Relaxed structures: ZnSe

One point defect at a time was put into ZnSe: Se vacancy; Zn-on-Se antisite; Li interstitial. The perfect cell has 32 atoms. Its lattice was held, and the atoms relaxed.

A neutral Se vacancy in ZnSe (F-43m), 32-atom cell, relaxed in PBEsol (GPAW):
{"group": "I-43m", "cell": {"a": 11.261}, "sites": [["Se", "6b", 0, 0, 0.5], ["Se", "24g", 0.0012, 0.2445, 0.2445], ["Zn", "8c", 0.1052, 0.1052, 0.1052], ["Zn", "24g", 0.1257, 0.3726, 0.3726]]}

A neutral Zn-on-Se antisite in ZnSe (F-43m), 32-atom cell, spin-polarized, relaxed in PBEsol (GPAW):
{"group": "I-43m", "cell": {"a": 11.261}, "sites": [["Se", "6b", 0, 0, 0.5], ["Se", "24g", 0.0008, 0.2505, 0.7495], ["Zn", "2a", 0, 0, 0], ["Zn", "8c", 0.1271, 0.1271, 0.1271], ["Zn", "24g", 0.1247, 0.3753, 0.3753]]}
